Relaxed structures from a DFT study of W on Al's site in Al2O3 (R-3c)

They can include metastable forms and reference structures, such as a clean host or a free molecule. Learned potentials proposed many of the starting structures, and made any amorphous part.

A periodic cell (Al31O48W, charge -3), relaxed in r2SCAN:
80
Lattice="-4.7595 -8.2436 0 -9.5189 0 0 -4.7595 -2.7479 -8.6638" pbc="T T T"
Al -14.288 -8.266 -8.459
Al -9.55 -8.163 -8.449
Al -7.119 -4.142 -8.397
Al -11.983 -4.033 -8.33
O -13.429 -9.581 -7.613
O -8.434 -9.291 -7.648
O -15.866 -8.304 -7.615
O -11.183 -8.316 -7.603
O -13.549 -6.916 -7.593
O -8.796 -6.699 -7.614
O -6.249 -5.564 -7.594
O -10.969 -5.474 -7.599
O -8.805 -4.223 -7.607
O -11.096 -2.58 -7.609
O -6.726 -2.564 -7.638
O -13.434 -4.693 -7.507
W -4.688 -2.799 -6.981
Al -11.918 -6.861 -6.757
Al -7.155 -6.905 -6.753
Al -9.493 -2.719 -6.748
Al -16.666 -9.632 -6.283
Al -11.896 -9.612 -6.271
Al -9.521 -5.489 -6.3
Al -14.293 -5.575 -6.204
O -7.891 -8.125 -5.459
O -8.057 -2.779 -5.454
O -15 -9.735 -5.428
O -10.277 -9.688 -5.402
O -12.618 -8.147 -5.424
O -15.22 -6.908 -5.414
O -10.424 -6.863 -5.449
O -12.59 -5.636 -5.415
O -7.883 -5.614 -5.432
O -5.516 -4.119 -5.368
O -10.232 -4.025 -5.433
O -12.695 -2.763 -5.354
Al -9.521 -8.241 -4.6
Al -11.869 -4.15 -4.572
Al -7.146 -4.136 -4.582
Al -14.277 -8.263 -4.394
Al -4.747 -2.759 -4.17
Al -11.907 -6.884 -4.129
Al -7.136 -6.888 -4.12
Al -9.513 -2.737 -4.126
O -13.522 -6.912 -3.364
O -8.737 -1.335 -3.351
O -6.298 -8.259 -3.35
O -10.958 -8.23 -3.282
O -8.799 -6.97 -3.29
O -11.148 -5.386 -3.285
O -8.595 -4.131 -3.283
O -3.838 -4.121 -3.273
O -6.404 -2.858 -3.271
O -4.031 -1.269 -3.284
O -6.429 -5.395 -3.246
O -11.146 -2.878 -3.245
Al -4.739 -5.571 -2.463
Al -9.515 -5.493 -2.44
Al -7.196 -1.338 -2.437
Al -2.334 -1.327 -2.444
Al -9.528 -8.262 -1.974
Al -11.917 -4.083 -1.963
Al -7.123 -4.091 -1.957
O -12.517 -8.261 -1.198
O -7.884 -8.337 -1.16
O -12.812 -5.457 -1.164
O -10.232 -6.744 -1.132
O -5.532 -6.688 -1.092
O -8.066 -5.479 -1.133
O -10.254 -4.25 -1.121
O -5.496 -4.199 -1.096
O -7.89 -2.62 -1.122
O -3.134 -2.624 -1.107
O -10.482 -1.471 -1.113
O -5.691 -1.355 -1.113
Al -14.246 -8.262 -0.704
Al -11.862 -6.785 -0.257
Al -7.217 -6.847 -0.254
Al -4.784 -2.694 -0.269
Al -9.509 -2.841 -0.204

A periodic cell (Al75O114W, charge +3), relaxed in r2SCAN:
190
Lattice="7.1392 9.6176 4.3319 11.8987 -1.3739 -4.3319 -4.7595 10.9915 -4.3319" pbc="T T T"
O 7.917 8.192 -7.588
O 5.516 9.658 -7.588
O 7.985 11.004 -7.587
W 7.139 9.617 -6.716
Al 7.127 6.719 -6.234
Al 4.636 11.077 -6.234
Al 9.655 11.056 -6.234
O 8.779 4.255 -5.429
O 6.199 5.456 -5.401
O 10.965 5.514 -5.425
O 4.041 6.757 -5.427
O 8.773 6.79 -5.44
O 6.431 8.317 -5.406
O 1.673 8.356 -5.425
O 11.165 8.365 -5.427
O 3.873 9.616 -5.44
O 8.62 9.654 -5.405
O 1.675 10.879 -5.428
O 6.367 10.881 -5.404
O 11.214 10.884 -5.401
O 8.771 12.446 -5.44
O 4.006 12.513 -5.401
O 6.211 13.731 -5.427
O 10.964 13.718 -5.429
O 8.78 14.982 -5.425
Al 7.139 4.098 -4.557
Al 11.898 4.152 -4.588
Al 0.027 8.229 -4.588
Al 2.359 12.378 -4.557
Al 11.92 12.378 -4.557
Al 9.493 16.471 -4.588
Al 4.703 8.224 -4.533
Al 9.564 8.205 -4.533
Al 7.15 12.424 -4.533
Al 11.839 1.459 -4.166
Al -2.276 9.626 -4.166
Al 11.855 17.767 -4.166
Al 4.751 5.48 -4.081
Al 9.512 5.481 -4.093
Al 2.371 9.631 -4.093
Al 11.916 9.618 -4.081
Al 9.535 13.74 -4.093
Al 4.75 13.754 -4.081
Al 7.139 9.618 -3.885
O 8.082 -0.018 -3.266
O 7.871 2.851 -3.252
O 12.612 2.852 -3.262
O 10.439 4.116 -3.263
O 3.106 5.387 -3.253
O 7.866 5.382 -3.258
O 12.623 5.38 -3.258
O 0.727 6.987 -3.258
O 5.488 6.988 -3.26
O 10.243 6.971 -3.253
O 8.065 8.23 -3.251
O 12.82 8.24 -3.253
O -1.456 8.261 -3.262
O 3.295 8.253 -3.253
O 0.725 9.511 -3.263
O 5.474 9.509 -3.25
O 10.242 9.502 -3.26
O 3.108 11.106 -3.257
O 7.879 11.114 -3.25
O 0.913 12.368 -3.252
O 5.688 12.363 -3.26
O 10.444 12.364 -3.257
O -1.677 13.619 -3.266
O 7.879 13.629 -3.253
O 12.634 13.634 -3.252
O 5.492 15.226 -3.253
O 10.254 15.226 -3.263
O 15.012 15.251 -3.266
O 8.068 16.486 -3.258
O 10.262 17.74 -3.262
O 10.234 1.228 -3.241
O 5.683 4.118 -3.244
O -1.673 11.132 -3.242
O 12.63 11.106 -3.244
O 3.105 13.629 -3.244
O 12.858 16.492 -3.242
Al 4.762 2.75 -2.416
Al 9.513 2.775 -2.405
Al 14.26 2.767 -2.424
Al 7.133 6.847 -2.394
Al -2.354 6.876 -2.424
Al 2.374 6.868 -2.411
Al 11.903 6.865 -2.411
Al 0.026 10.984 -2.405
Al 4.743 11.008 -2.394
Al 9.542 10.997 -2.394
Al 14.275 10.993 -2.416
Al 2.38 15.11 -2.416
Al 7.141 15.119 -2.411
Al 11.879 15.094 -2.406
Al 9.512 19.21 -2.423
Al 4.787 -0.001 -1.952
Al 16.646 12.39 -1.952
Al -0.015 16.464 -1.952
Al 2.377 4.13 -1.935
Al 7.136 4.12 -1.918
Al 11.889 4.126 -1.934
Al 0.008 8.25 -1.934
Al 4.749 8.238 -1.9
Al 9.529 8.238 -1.9
Al 14.273 8.238 -1.935
Al 2.38 12.37 -1.918
Al 7.139 12.377 -1.9
Al 11.902 12.363 -1.918
Al 4.768 16.485 -1.935
Al 9.52 16.477 -1.934
O 4.06 1.481 -1.099
O 1.439 2.741 -1.08
O 6.216 2.752 -1.082
O -0.744 4.028 -1.101
O 4.021 4.002 -1.083
O 8.791 4.018 -1.086
O 1.643 5.609 -1.092
O 6.407 5.607 -1.087
O 11.17 5.606 -1.091
O 15.922 5.585 -1.101
O 3.833 6.866 -1.088
O 8.594 6.87 -1.084
O 13.359 6.862 -1.092
O 1.65 8.133 -1.091
O 6.411 8.136 -1.091
O 11.176 8.13 -1.088
O 15.945 8.119 -1.08
O 4.033 9.732 -1.084
O 8.787 9.728 -1.091
O 13.562 9.725 -1.083
O 1.464 10.987 -1.086
O 6.22 10.989 -1.092
O 10.979 10.988 -1.087
O 15.726 11.019 -1.099
O 4.033 12.257 -1.087
O 8.791 12.251 -1.084
O 13.547 12.251 -1.082
O 11.163 13.848 -1.086
O 1.655 13.85 -1.082
O 6.41 13.857 -1.088
O 3.835 15.126 -1.083
O 8.598 15.113 -1.091
O 1.632 16.353 -1.099
O 6.416 16.382 -1.092
O 4.034 17.992 -1.08
O 6.24 19.239 -1.101
Al 2.442 1.398 -0.318
Al 4.754 5.493 -0.254
Al 11.905 9.614 -0.254
Al 16.607 9.659 -0.318
Al 4.76 13.746 -0.254
Al 2.37 17.795 -0.319
Al 9.521 5.499 -0.245
Al 2.382 9.615 -0.245
Al 7.139 9.618 -0.244
Al 9.516 13.739 -0.245
Al 4.773 2.76 0.23
Al 2.376 6.87 0.232
Al 7.14 6.865 0.24
Al 11.9 6.866 0.232
Al 4.755 10.993 0.24
Al 9.523 10.994 0.24
Al 14.261 10.997 0.23
Al 2.384 15.095 0.23
Al 7.142 15.116 0.232
O 5.483 4.231 1.077
O 3.295 5.493 1.072
O 8.062 5.5 1.087
O 5.489 6.755 1.077
O 10.25 6.758 1.076
O 3.107 8.353 1.076
O 7.866 8.357 1.086
O 12.634 8.351 1.072
O 5.685 9.618 1.086
O 10.443 9.62 1.078
O 3.112 10.877 1.087
O 7.867 10.877 1.086
O 12.632 10.876 1.077
O 5.485 12.478 1.077
O 10.244 12.475 1.087
O 3.303 13.745 1.077
O 8.06 13.742 1.076
O 5.489 15.009 1.072
Al 4.755 8.238 1.883
Al 9.526 8.242 1.883
Al 7.137 12.372 1.883
Al 7.139 9.618 2.39
O 6.231 8.232 3.268
O 8.793 9.524 3.268
O 6.394 11.097 3.268

A periodic cell (Al75O114W, charge +1, atomic moments summing to 1.9 μB), relaxed in r2SCAN:
190
Lattice="7.1392 9.6176 4.3319 11.8987 -1.3739 -4.3319 -4.7595 10.9915 -4.3319" pbc="T T T"
O 7.943 8.044 -7.629
O 5.378 9.716 -7.628
O 8.115 11.1 -7.635
W 7.139 9.613 -6.755
Al 7.14 6.788 -6.252
Al 4.686 11.033 -6.253
Al 9.586 11.038 -6.26
O 8.789 4.237 -5.415
O 6.21 5.472 -5.408
O 10.973 5.502 -5.42
O 4.029 6.754 -5.416
O 8.787 6.765 -5.419
O 6.41 8.293 -5.356
O 1.658 8.356 -5.42
O 11.172 8.357 -5.416
O 3.844 9.617 -5.419
O 8.641 9.648 -5.365
O 1.654 10.88 -5.414
O 6.361 10.906 -5.362
O 11.19 10.886 -5.409
O 4.014 12.495 -5.407
O 8.786 12.473 -5.419
O 6.215 13.743 -5.416
O 10.974 13.738 -5.415
O 8.787 14.997 -5.42
Al 7.141 4.111 -4.564
Al 11.901 4.141 -4.579
Al 0.016 8.232 -4.579
Al 2.369 12.37 -4.563
Al 11.906 12.372 -4.565
Al 9.501 16.48 -4.579
Al 4.727 8.23 -4.546
Al 9.544 8.223 -4.546
Al 7.145 12.399 -4.548
Al 11.879 1.426 -4.127
Al 4.757 5.487 -4.086
Al 9.515 5.49 -4.091
Al -2.319 9.613 -4.131
Al 2.376 9.624 -4.091
Al 11.905 9.62 -4.087
Al 4.754 13.746 -4.086
Al 9.526 13.74 -4.092
Al 11.864 17.814 -4.128
Al 7.135 9.616 -3.969
O 12.625 2.877 -3.258
O 10.44 4.122 -3.253
O 3.107 5.387 -3.25
O 12.626 5.39 -3.254
O 0.733 6.981 -3.254
O -1.442 8.239 -3.258
O 12.819 8.243 -3.25
O 0.729 9.508 -3.253
O 10.441 12.365 -3.25
O -1.627 13.647 -3.251
O 5.491 15.225 -3.25
O 10.249 15.224 -3.253
O 15.01 15.199 -3.25
O 8.059 16.484 -3.254
O 10.236 17.739 -3.257
O 8.038 0.011 -3.249
O 10.243 1.253 -3.241
O 7.868 2.858 -3.249
O 5.683 4.12 -3.245
O 7.866 5.385 -3.25
O 5.481 6.976 -3.24
O 10.246 6.977 -3.248
O 3.298 8.248 -3.247
O 8.065 8.238 -3.233
O 5.479 9.506 -3.232
O 10.253 9.503 -3.243
O -1.654 11.114 -3.244
O 3.109 11.105 -3.249
O 7.871 11.109 -3.236
O 12.628 11.105 -3.246
O 0.922 12.368 -3.249
O 5.681 12.373 -3.242
O 3.106 13.629 -3.245
O 7.873 13.629 -3.248
O 12.629 13.628 -3.249
O 12.834 16.488 -3.241
Al 4.758 2.752 -2.408
Al 9.517 2.76 -2.405
Al 14.276 2.762 -2.415
Al -2.367 6.867 -2.414
Al 2.378 6.871 -2.407
Al 7.133 6.859 -2.396
Al 11.899 6.869 -2.407
Al 0.01 10.99 -2.405
Al 4.752 11.002 -2.395
Al 9.53 10.993 -2.397
Al 14.276 10.989 -2.408
Al 2.384 15.114 -2.408
Al 7.141 15.115 -2.407
Al 11.89 15.106 -2.405
Al 9.51 19.226 -2.414
Al 4.767 0.003 -1.933
Al 2.383 4.131 -1.934
Al 7.139 4.121 -1.921
Al 11.896 4.127 -1.93
Al 0.005 8.245 -1.93
Al 4.756 8.241 -1.908
Al 9.522 8.243 -1.909
Al 14.27 8.242 -1.933
Al 2.379 12.367 -1.921
Al 7.138 12.369 -1.91
Al 11.899 12.365 -1.922
Al 16.654 12.371 -1.933
Al -0.001 16.481 -1.933
Al 4.766 16.481 -1.934
Al 9.516 16.482 -1.93
O 4.039 1.488 -1.088
O 1.458 2.763 -1.105
O 6.217 2.75 -1.081
O -0.733 4.022 -1.088
O 4.032 4.015 -1.086
O 8.79 4.014 -1.084
O 1.65 5.613 -1.088
O 6.41 5.607 -1.081
O 11.168 5.607 -1.087
O 15.922 5.598 -1.088
O 3.835 6.87 -1.081
O 8.596 6.87 -1.08
O 13.353 6.868 -1.088
O 1.651 8.136 -1.087
O 6.411 8.134 -1.08
O 11.171 8.131 -1.082
O 15.92 8.126 -1.1
O 4.031 9.73 -1.079
O 8.789 9.729 -1.081
O 13.547 9.728 -1.085
O 1.459 10.99 -1.084
O 6.218 10.991 -1.08
O 10.977 10.991 -1.082
O 15.731 10.999 -1.087
O 4.03 12.255 -1.081
O 8.79 12.253 -1.081
O 13.548 12.253 -1.081
O 11.167 13.85 -1.084
O 1.653 13.851 -1.081
O 6.411 13.853 -1.082
O 3.84 15.112 -1.085
O 8.599 15.112 -1.087
O 1.648 16.368 -1.087
O 6.415 16.375 -1.088
O 4.043 17.967 -1.102
O 6.231 19.233 -1.089
Al 2.399 1.399 -0.271
Al 16.629 9.626 -0.269
Al 2.391 17.83 -0.269
Al 4.758 5.498 -0.243
Al 9.519 5.497 -0.243
Al 2.38 9.618 -0.243
Al 7.139 9.618 -0.237
Al 11.899 9.617 -0.244
Al 4.761 13.74 -0.243
Al 9.518 13.739 -0.244
Al 4.773 2.76 0.238
Al 2.378 6.872 0.237
Al 7.141 6.868 0.244
Al 11.898 6.868 0.237
Al 4.757 10.992 0.245
Al 9.52 10.994 0.244
Al 14.263 10.998 0.238
Al 2.382 15.096 0.238
Al 7.141 15.114 0.236
O 5.494 4.239 1.083
O 3.302 5.5 1.08
O 8.063 5.495 1.082
O 5.49 6.76 1.084
O 10.251 6.757 1.075
O 3.106 8.354 1.077
O 7.867 8.356 1.085
O 12.626 8.353 1.079
O 5.682 9.619 1.086
O 10.44 9.618 1.083
O 3.107 10.881 1.083
O 7.868 10.879 1.085
O 12.621 10.882 1.083
O 5.489 12.476 1.084
O 10.249 12.479 1.081
O 3.303 13.733 1.083
O 8.061 13.744 1.075
O 5.491 15.001 1.08
Al 4.755 8.246 1.911
Al 9.52 8.239 1.909
Al 7.144 12.37 1.91
Al 7.14 9.618 2.402
O 6.223 8.239 3.26
O 8.794 9.511 3.256
O 6.406 11.102 3.259

A periodic cell (Al75O114W, charge -1, atomic moments summing to 1.9 μB), relaxed in r2SCAN:
190
Lattice="7.1392 9.6176 4.3319 11.8987 -1.3739 -4.3319 -4.7595 10.9915 -4.3319" pbc="T T T"
O 7.947 7.954 -7.602
O 5.295 9.75 -7.602
O 8.176 11.148 -7.602
W 7.139 9.62 -6.588
Al 7.143 6.812 -6.264
Al 4.708 11.017 -6.264
Al 9.567 11.024 -6.264
O 8.795 4.22 -5.406
O 6.204 5.446 -5.419
O 10.986 5.49 -5.415
O 3.997 6.728 -5.403
O 8.805 6.739 -5.404
O 1.641 8.349 -5.415
O 11.213 8.342 -5.403
O 3.813 9.613 -5.404
O 1.636 10.882 -5.406
O 11.219 10.894 -5.419
O 3.994 12.513 -5.419
O 8.799 12.5 -5.404
O 6.207 13.783 -5.403
O 10.985 13.75 -5.406
O 8.79 15.013 -5.415
O 6.316 8.113 -5.33
O 8.854 9.657 -5.331
O 6.247 11.081 -5.33
Al 7.139 4.111 -4.569
Al 11.901 4.125 -4.57
Al 0.002 8.24 -4.57
Al 4.717 8.212 -4.555
Al 9.566 8.223 -4.555
Al 2.371 12.371 -4.569
Al 7.133 12.417 -4.555
Al 11.908 12.37 -4.569
Al 9.514 16.487 -4.57
Al 11.894 1.388 -4.085
Al 4.756 5.48 -4.09
Al 9.514 5.493 -4.093
Al -2.365 9.615 -4.085
Al 2.38 9.623 -4.093
Al 7.138 9.617 -4.1
Al 11.914 9.623 -4.09
Al 4.747 13.75 -4.09
Al 9.523 13.736 -4.093
Al 11.889 17.85 -4.085
O 10.225 1.287 -3.266
O -1.618 11.11 -3.266
O 12.811 16.456 -3.265
O 7.999 0.032 -3.239
O 7.86 2.87 -3.249
O 12.625 2.885 -3.25
O 5.676 4.114 -3.243
O 10.438 4.131 -3.248
O 3.103 5.377 -3.247
O 7.86 5.389 -3.249
O 12.629 5.397 -3.248
O 5.457 6.949 -3.205
O 0.739 6.973 -3.248
O 10.255 6.974 -3.243
O -1.435 8.232 -3.25
O 3.292 8.241 -3.243
O 8.071 8.247 -3.249
O 12.83 8.243 -3.247
O 0.739 9.504 -3.248
O 5.486 9.495 -3.248
O 10.291 9.495 -3.205
O 3.117 11.107 -3.249
O 7.86 11.11 -3.249
O 12.637 11.102 -3.244
O 0.935 12.367 -3.249
O 5.669 12.409 -3.204
O 10.44 12.356 -3.249
O 3.104 13.637 -3.243
O 7.87 13.637 -3.243
O 12.622 13.615 -3.249
O -1.592 13.666 -3.24
O 5.484 15.233 -3.247
O 10.241 15.217 -3.248
O 15.01 15.155 -3.24
O 8.049 16.483 -3.248
O 10.226 17.735 -3.25
Al 4.752 2.748 -2.401
Al 9.513 2.76 -2.403
Al 14.279 2.756 -2.406
Al -2.374 6.865 -2.406
Al 2.383 6.863 -2.402
Al 7.133 6.877 -2.412
Al 11.902 6.876 -2.402
Al 0.013 10.99 -2.403
Al 4.768 10.993 -2.412
Al 9.516 10.983 -2.412
Al 14.281 10.985 -2.401
Al 2.383 15.119 -2.401
Al 7.132 15.113 -2.402
Al 11.891 15.102 -2.403
Al 9.511 19.232 -2.406
Al 4.753 0.004 -1.922
Al 2.382 4.129 -1.93
Al 7.132 4.129 -1.924
Al 11.898 4.135 -1.928
Al 0.011 8.237 -1.927
Al 4.763 8.24 -1.918
Al 9.52 8.249 -1.919
Al 14.271 8.242 -1.93
Al 2.389 12.367 -1.924
Al 7.134 12.364 -1.919
Al 11.895 12.356 -1.924
Al 16.658 12.357 -1.922
Al 0.007 16.491 -1.922
Al 4.765 16.481 -1.93
Al 9.507 16.48 -1.927
O 4.03 1.495 -1.083
O 1.466 2.768 -1.106
O 6.213 2.755 -1.079
O -0.728 4.016 -1.083
O 4.033 4.021 -1.086
O 8.781 4.03 -1.083
O 1.652 5.611 -1.081
O 6.413 5.612 -1.075
O 11.17 5.615 -1.084
O 15.924 5.606 -1.083
O 3.834 6.871 -1.074
O 8.597 6.876 -1.082
O 13.353 6.868 -1.081
O 1.658 8.128 -1.084
O 6.413 8.134 -1.076
O 11.17 8.129 -1.074
O 15.907 8.129 -1.106
O 4.036 9.726 -1.082
O 8.787 9.73 -1.076
O 13.539 9.726 -1.086
O 1.479 10.989 -1.083
O 6.218 10.988 -1.076
O 10.971 10.991 -1.075
O 15.728 10.986 -1.083
O 4.033 12.249 -1.075
O 13.545 12.247 -1.079
O 8.784 12.251 -1.082
O 11.157 13.833 -1.083
O 1.659 13.85 -1.079
O 6.413 13.852 -1.074
O 3.845 15.106 -1.086
O 8.589 15.109 -1.084
O 1.659 16.371 -1.083
O 6.413 16.373 -1.081
O 4.044 17.955 -1.106
O 6.221 19.231 -1.083
Al 2.383 1.396 -0.237
Al 4.761 5.501 -0.237
Al 9.519 5.505 -0.242
Al 2.387 9.613 -0.242
Al 7.139 9.617 -0.225
Al 11.893 9.616 -0.237
Al 16.637 9.609 -0.237
Al 4.763 13.735 -0.237
Al 9.511 13.734 -0.242
Al 2.397 17.847 -0.237
Al 4.779 2.76 0.242
Al 2.382 6.871 0.243
Al 7.141 6.872 0.244
Al 11.896 6.871 0.243
Al 4.76 10.988 0.244
Al 9.516 10.992 0.244
Al 14.258 11.002 0.242
Al 2.38 15.09 0.242
Al 7.139 15.11 0.243
O 5.499 4.244 1.083
O 3.305 5.501 1.087
O 8.063 5.496 1.081
O 5.49 6.765 1.089
O 10.25 6.759 1.079
O 3.109 8.352 1.079
O 7.865 8.356 1.093
O 12.621 8.355 1.087
O 5.684 9.62 1.093
O 10.434 9.616 1.089
O 3.108 10.878 1.081
O 7.868 10.876 1.093
O 12.612 10.883 1.084
O 5.493 12.471 1.089
O 10.246 12.478 1.081
O 3.306 13.724 1.084
O 8.059 13.74 1.079
O 5.491 14.996 1.087
Al 4.756 8.25 1.932
Al 9.515 8.238 1.932
Al 7.146 12.365 1.932
Al 7.139 9.617 2.445
O 6.212 8.241 3.265
O 8.795 9.502 3.265
O 6.411 11.109 3.264

A periodic cell (Al75O114W, charge -3), relaxed in r2SCAN:
190
Lattice="7.1392 9.6176 4.3319 11.8987 -1.3739 -4.3319 -4.7595 10.9915 -4.3319" pbc="T T T"
O 7.675 7.802 -7.726
O 5.433 9.701 -7.584
O 8.227 11.18 -7.575
W 7.404 9.472 -6.48
Al 7.07 6.76 -6.323
Al 4.815 10.958 -6.258
Al 9.631 11.152 -6.288
O 6.135 8.034 -5.534
O 8.806 4.151 -5.404
O 6.178 5.398 -5.429
O 10.985 5.483 -5.425
O 8.75 6.582 -5.425
O 3.95 6.69 -5.385
O 1.631 8.36 -5.405
O 11.112 8.391 -5.432
O 3.817 9.619 -5.405
O 1.653 10.893 -5.414
O 11.281 10.939 -5.439
O 4.044 12.478 -5.425
O 8.808 12.619 -5.422
O 6.224 13.776 -5.409
O 11.001 13.775 -5.4
O 8.794 15.063 -5.43
O 6.384 11.026 -5.338
Al 9.198 8.348 -5.114
O 8.9 10.142 -5.066
Al 7.157 4.094 -4.582
Al 11.895 4.126 -4.575
Al 4.708 8.202 -4.584
Al -0.076 8.294 -4.572
Al 2.404 12.369 -4.586
Al 11.918 12.375 -4.559
Al 9.521 16.508 -4.569
Al 7.168 12.427 -4.549
Al 11.924 1.377 -4.068
Al 4.76 5.477 -4.101
Al 9.536 5.53 -4.077
Al 2.365 9.619 -4.101
Al 11.825 9.602 -4.077
Al 4.772 13.748 -4.102
Al 9.523 13.756 -4.098
Al 11.926 17.816 -4.061
Al 7.19 9.693 -4.048
Al -2.587 9.847 -3.59
O 12.712 16.319 -3.354
O 10.264 1.261 -3.253
O 12.633 2.906 -3.263
O 5.683 4.106 -3.255
O 10.445 4.119 -3.252
O 7.862 5.371 -3.256
O 12.635 5.4 -3.258
O 3.288 8.244 -3.25
O 12.825 8.241 -3.264
O 8.067 8.254 -3.284
O 5.498 9.497 -3.26
O 3.126 11.098 -3.255
O -1.461 11.271 -3.316
O 0.984 12.394 -3.266
O 3.131 13.628 -3.262
O 12.621 13.578 -3.251
O 14.994 15.063 -3.255
O 5.494 15.225 -3.251
O 8.057 0.002 -3.244
O 7.873 2.845 -3.249
O 3.097 5.385 -3.246
O 10.275 6.924 -3.194
O 0.701 6.998 -3.247
O 5.462 6.95 -3.217
O -1.512 8.285 -3.225
O 0.728 9.516 -3.239
O 12.636 11.085 -3.241
O 5.669 12.406 -3.21
O 10.433 12.368 -3.248
O 7.869 13.665 -3.241
O -1.562 13.754 -3.248
O 10.205 15.215 -3.242
O 8.05 16.503 -3.237
O 10.24 17.736 -3.243
O 10.336 9.559 -3.099
O 7.829 11.175 -3.148
Al 4.765 2.747 -2.417
Al 9.528 2.738 -2.411
Al 14.28 2.817 -2.41
Al -2.41 6.822 -2.413
Al 2.358 6.881 -2.412
Al 7.152 6.887 -2.435
Al 11.893 6.877 -2.404
Al 0.063 11.033 -2.399
Al 4.776 10.987 -2.417
Al 9.516 10.994 -2.393
Al 14.276 10.964 -2.404
Al 2.392 15.105 -2.431
Al 7.133 15.128 -2.4
Al 11.848 15.063 -2.41
Al 9.528 19.238 -2.406
Al 9.551 8.249 -2.051
Al 4.759 16.467 -1.953
Al 4.757 -0.001 -1.929
Al 2.395 4.137 -1.933
Al 7.15 4.135 -1.939
Al 11.9 4.145 -1.932
Al 4.769 8.24 -1.938
Al 14.278 8.236 -1.931
Al -0.037 8.265 -1.918
Al 11.902 12.336 -1.922
Al 16.666 12.323 -1.917
Al 2.404 12.361 -1.935
Al 7.134 12.375 -1.896
Al 0.002 16.493 -1.944
Al 9.489 16.489 -1.918
O 3.986 17.881 -1.189
O 4.053 1.529 -1.109
O 1.484 2.773 -1.107
O 6.241 2.76 -1.092
O -0.716 3.999 -1.081
O 4.052 4.041 -1.106
O 8.8 4.016 -1.098
O 1.652 5.619 -1.09
O 6.415 5.616 -1.098
O 11.186 5.6 -1.065
O 15.907 5.606 -1.114
O 3.828 6.884 -1.086
O 8.596 6.885 -1.105
O 13.361 6.875 -1.086
O 1.635 8.143 -1.089
O 6.415 8.142 -1.084
O 11.18 8.122 -1.067
O 15.919 8.124 -1.096
O 4.033 9.721 -1.091
O 8.789 9.73 -1.074
O 13.547 9.717 -1.088
O 1.479 10.981 -1.098
O 6.214 10.988 -1.061
O 15.748 10.952 -1.081
O 4.039 12.241 -1.079
O 13.561 12.225 -1.083
O 8.784 12.265 -1.053
O 1.673 13.833 -1.088
O 11.145 13.814 -1.086
O 6.409 13.854 -1.07
O 3.848 15.073 -1.111
O 8.576 15.113 -1.073
O 1.648 16.314 -1.139
O 6.398 16.375 -1.072
O 6.263 19.241 -1.135
O 10.985 11.016 -1.029
Al 2.377 17.767 -0.358
Al 4.773 5.516 -0.256
Al 9.523 5.52 -0.261
Al 2.411 1.41 -0.246
Al 2.375 9.623 -0.243
Al 7.161 9.611 -0.22
Al 11.888 9.606 -0.237
Al 16.676 9.573 -0.218
Al 4.765 13.726 -0.237
Al 9.508 13.737 -0.233
Al 4.801 2.771 0.223
Al 2.377 6.885 0.23
Al 7.165 6.881 0.226
Al 11.887 6.884 0.242
Al 4.77 10.976 0.239
Al 14.287 10.973 0.239
Al 2.38 15.043 0.228
Al 7.134 15.127 0.242
Al 9.527 10.976 0.253
O 8.06 5.466 1.029
O 5.51 4.247 1.058
O 3.314 5.526 1.067
O 5.499 6.765 1.066
O 10.25 6.751 1.072
O 3.111 8.359 1.068
O 7.879 8.361 1.103
O 12.651 8.361 1.066
O 5.685 9.617 1.087
O 10.436 9.616 1.111
O 3.115 10.869 1.076
O 7.882 10.876 1.107
O 12.639 10.879 1.082
O 5.505 12.458 1.091
O 10.248 12.485 1.089
O 3.313 13.683 1.073
O 8.054 13.75 1.086
O 5.492 14.979 1.081
Al 4.759 8.247 1.932
Al 7.158 12.358 1.943
Al 9.532 8.208 2.059
Al 7.157 9.593 2.447
O 6.187 8.211 3.213
O 8.781 9.491 3.343
O 6.435 11.092 3.27
